Tetragonal LuSiGeNbO8 from first principles

This crystal was built from LaSi2NbO8 (I-4m2; itself made from HfSiO4 by substitution) by replacing 50% of the Si by Ge in an ordered pattern, then replacing La by Lu.

Structure relaxed by LDA in a DFT program. Also run on that structure: the hybrid HSE06+D3(BJ). Relaxed separately: the machine-learned potential SevenNet-l3i5 and r2SCAN.

Computing times, on virtual CPUs of a shared Intel Xeon (Granite Rapids) server
Method | k-points | One run
LDA | 6×6×6 | 78 s on 1 CPU
r2SCAN | 6×6×6 | 38 s on 1 CPU
HSE06+D3(BJ) | 3×3×3 | 68 s on 1 CPU
SevenNet-l3i5 | n/a | under 1 s on 1 CPU
One run is the wall time to compute the 12-atom cell from scratch, at fixed geometry with those k-points, plus any analysis of its bands, orbitals and charges, which differs between methods.

data_LuSiGeNbO8
_symmetry_space_group_name_H-M 'I-4m2'
_symmetry_Int_Tables_number 119
_cell_length_a 6.608
_cell_length_b 6.608
_cell_length_c 6.014
_cell_angle_alpha 90
_cell_angle_beta 90
_cell_angle_gamma 90
loop_
_atom_site_label
_atom_site_fract_x
_atom_site_fract_y
_atom_site_fract_z
O1 0 0.176 0.3123
O2 0.2996 0 0.0638
Ge1 0.5 0 0.25
Si1 0 0 0.5
Nb1 0 0 0
Lu1 0 0.5 0.25

Lu has 8 O at 2.17 to 2.31 Å; Nb has 8 O at 2.02 to 2.21 Å; Si has 4 O at 1.62 Å.

Property | LDA | HSE06+D3(BJ) | SevenNet-l3i5 | r2SCAN
Band gap (eV) | 3.07 | 4.69 | n/a | 3.34
Formation energy (eV/atom) | −2.966 | n/a | −2.598 | −2.847
Volume per atom (Å³) | 10.94 | n/a | 11.55 | 11.26
Bulk modulus (GPa) | 224 | n/a | 205 | n/a
Harmonic-mean electron mass (m_e) | 2.190 | n/a | n/a | 2.576
Shear modulus (GPa) | 96 | n/a | 86 | n/a
Debye temperature from elasticity (K) | 588 | n/a | 560 | n/a
Highest TO phonon at Γ (cm⁻¹) | 1045 | n/a | 987 | n/a

In LDA the gap is indirect; the valence edge is mainly O p; the conduction edge is mainly Nb d.

At 0 K, LDA finds no imaginary vibration at the zone centre.